Relaxed structures: TaWS3Se

In TaWS3Se, every Ta atom was replaced by V, Nb or Re. Each began in the structure of TaWS3Se, and the atoms and the lattice relaxed within its symmetry.

VWS3Se (P3m1), spin-polarized, relaxed in r2SCAN+D3(BJ) (our DFT code):
{"group": "P3m1", "cell": {"a": 3.2, "c": 12.411}, "sites": [["S", "1a", 0, 0, 0.625], ["S", "1c", "2/3", "1/3", 0.1291], ["S", "1c", "2/3", "1/3", 0.3787], ["Se", "1a", 0, 0, 0.873], ["V", "1c", "2/3", "1/3", 0.7403], ["W", "1a", 0, 0, 0.254]]}

VWS3Se (P3m1), spin-polarized, relaxed in rVV10 (our DFT code):
{"group": "P3m1", "cell": {"a": 3.247, "c": 12.483}, "sites": [["S", "1a", 0, 0, 0.6239], ["S", "1c", "2/3", "1/3", 0.1284], ["S", "1c", "2/3", "1/3", 0.3804], ["Se", "1a", 0, 0, 0.8738], ["V", "1c", "2/3", "1/3", 0.7389], ["W", "1a", 0, 0, 0.2545]]}

VWS3Se (P3m1), spin-polarized, relaxed in LDA (VASP):
{"group": "P3m1", "cell": {"a": 3.148, "c": 12.068}, "sites": [["S", "1a", 0, 0, 0.6221], ["S", "1c", "2/3", "1/3", 0.1253], ["S", "1c", "2/3", "1/3", 0.3837], ["Se", "1a", 0, 0, 0.8753], ["V", "1c", "2/3", "1/3", 0.739], ["W", "1a", 0, 0, 0.2546]]}

VWS3Se (P3m1), spin-polarized, relaxed in HSE06+D3(BJ) (our DFT code):
{"group": "P3m1", "cell": {"a": 3.146, "c": 11.963}, "sites": [["S", "1a", 0, 0, 0.6217], ["S", "1c", "2/3", "1/3", 0.1233], ["S", "1c", "2/3", "1/3", 0.3828], ["Se", "1a", 0, 0, 0.8779], ["V", "1c", "2/3", "1/3", 0.7412], ["W", "1a", 0, 0, 0.2531]]}

NbWS3Se (P3m1), relaxed in r2SCAN+D3(BJ) (our DFT code):
{"group": "P3m1", "cell": {"a": 3.275, "c": 12.468}, "sites": [["Nb", "1c", "2/3", "1/3", 0.7411], ["S", "1a", 0, 0, 0.6171], ["S", "1c", "2/3", "1/3", 0.1313], ["S", "1c", "2/3", "1/3", 0.3758], ["Se", "1a", 0, 0, 0.8812], ["W", "1a", 0, 0, 0.2535]]}

NbWS3Se (P3m1), relaxed in rVV10 (our DFT code):
{"group": "P3m1", "cell": {"a": 3.321, "c": 12.564}, "sites": [["Nb", "1c", "2/3", "1/3", 0.7406], ["S", "1a", 0, 0, 0.616], ["S", "1c", "2/3", "1/3", 0.1304], ["S", "1c", "2/3", "1/3", 0.3769], ["Se", "1a", 0, 0, 0.8824], ["W", "1a", 0, 0, 0.2537]]}

NbWS3Se (P3m1), relaxed in LDA (VASP):
{"group": "P3m1", "cell": {"a": 3.232, "c": 12.2}, "sites": [["Nb", "1c", "2/3", "1/3", 0.741], ["S", "1a", 0, 0, 0.6131], ["S", "1c", "2/3", "1/3", 0.1283], ["S", "1c", "2/3", "1/3", 0.3788], ["Se", "1a", 0, 0, 0.8853], ["W", "1a", 0, 0, 0.2536]]}

NbWS3Se (P3m1), relaxed in HSE06+D3(BJ) (our DFT code):
{"group": "P3m1", "cell": {"a": 3.218, "c": 12.019}, "sites": [["Nb", "1c", "2/3", "1/3", 0.7415], ["S", "1a", 0, 0, 0.6126], ["S", "1c", "2/3", "1/3", 0.1261], ["S", "1c", "2/3", "1/3", 0.3802], ["Se", "1a", 0, 0, 0.8864], ["W", "1a", 0, 0, 0.2532]]}

ReWS3Se (P3m1), relaxed in LDA (VASP):
{"group": "P3m1", "cell": {"a": 3.112, "c": 12.511}, "sites": [["Re", "1c", "2/3", "1/3", 0.7377], ["S", "1a", 0, 0, 0.6166], ["S", "1c", "2/3", "1/3", 0.1276], ["S", "1c", "2/3", "1/3", 0.3795], ["Se", "1a", 0, 0, 0.8849], ["W", "1a", 0, 0, 0.2536]]}

VWS3Se (P3m1), held on the lattice of TaWS3Se, spin-polarized, relaxed in r2SCAN+D3(BJ) (our DFT code):
{"group": "P3m1", "cell": {"a": 3.273, "c": 12.495}, "sites": [["S", "1a", 0, 0, 0.6271], ["S", "1c", "2/3", "1/3", 0.1316], ["S", "1c", "2/3", "1/3", 0.3761], ["Se", "1a", 0, 0, 0.871], ["V", "1c", "2/3", "1/3", 0.7404], ["W", "1a", 0, 0, 0.2539]]}

VWS3Se (P3m1), held on the lattice of TaWS3Se, spin-polarized, relaxed in rVV10 (our DFT code):
{"group": "P3m1", "cell": {"a": 3.32, "c": 12.581}, "sites": [["S", "1a", 0, 0, 0.6261], ["S", "1c", "2/3", "1/3", 0.1311], ["S", "1c", "2/3", "1/3", 0.3777], ["Se", "1a", 0, 0, 0.8716], ["V", "1c", "2/3", "1/3", 0.7389], ["W", "1a", 0, 0, 0.2545]]}

VWS3Se (P3m1), held on the lattice of TaWS3Se, spin-polarized, relaxed in LDA (VASP):
{"group": "P3m1", "cell": {"a": 3.231, "c": 12.216}, "sites": [["S", "1a", 0, 0, 0.6257], ["S", "1c", "2/3", "1/3", 0.1293], ["S", "1c", "2/3", "1/3", 0.3797], ["Se", "1a", 0, 0, 0.8721], ["V", "1c", "2/3", "1/3", 0.7387], ["W", "1a", 0, 0, 0.2545]]}

VWS3Se (P3m1), held on the lattice of TaWS3Se, spin-polarized, relaxed in HSE06+D3(BJ) (our DFT code):
{"group": "P3m1", "cell": {"a": 3.224, "c": 12.033}, "sites": [["S", "1a", 0, 0, 0.6237], ["S", "1c", "2/3", "1/3", 0.1262], ["S", "1c", "2/3", "1/3", 0.3802], ["Se", "1a", 0, 0, 0.8756], ["V", "1c", "2/3", "1/3", 0.7411], ["W", "1a", 0, 0, 0.2532]]}
